Relaxed structures: Co2PdNi2

The amount of Li in Co2PdNi2 was varied, by putting it in place of one Pd atom in cells of 35 and 20 atoms. In each cell the atoms and the lattice relaxed.

Li substituting for Pd in Co2PdNi2 (R3m), 14.3% Li, spin-polarized, relaxed in PBEsol:
{"group": "R3", "cell": {"a": 6.661, "c": 30.755}, "sites": [["Co", "3a", 0, 0, 0.2038], ["Co", "3a", 0, 0, 0.9993], ["Co", "9b", 0.0473, 0.2373, 0.6657], ["Co", "9b", 0.0473, 0.2356, 0.871], ["Co", "9b", 0.1409, 0.7129, 0.2037], ["Co", "9b", 0.1437, 0.7146, 0.9992], ["Li", "3a", 0, 0, 0.7986], ["Ni", "3a", 0, 0, 0.396], ["Ni", "3a", 0, 0, 0.6009], ["Ni", "9b", 0.0464, 0.2383, 0.0626], ["Ni", "9b", 0.0477, 0.238, 0.2677], ["Ni", "9b", 0.1426, 0.7142, 0.6014], ["Ni", "9b", 0.1427, 0.7148, 0.3955], ["Pd", "9b", 0.0522, 0.2449, 0.467], ["Pd", "9b", 0.1407, 0.7187, 0.8]]}

Li substituting for Pd in Co2PdNi2 (R3m), 25% Li, spin-polarized, relaxed in PBEsol:
{"group": "R3m", "cell": {"a": 5.003, "c": 30.843}, "sites": [["Co", "3a", 0, 0, 0.203], ["Co", "3a", 0, 0, 0.9989], ["Co", "9b", 0.1667, 0.3335, 0.3326], ["Co", "9b", 0.167, 0.334, 0.5376], ["Li", "3a", 0, 0, 0.7988], ["Ni", "3a", 0, 0, 0.3965], ["Ni", "3a", 0, 0, 0.6013], ["Ni", "9b", 0.1667, 0.3334, 0.9345], ["Ni", "9b", 0.1674, 0.3349, 0.729], ["Pd", "9b", 0.1667, 0.3334, 0.1335]]}
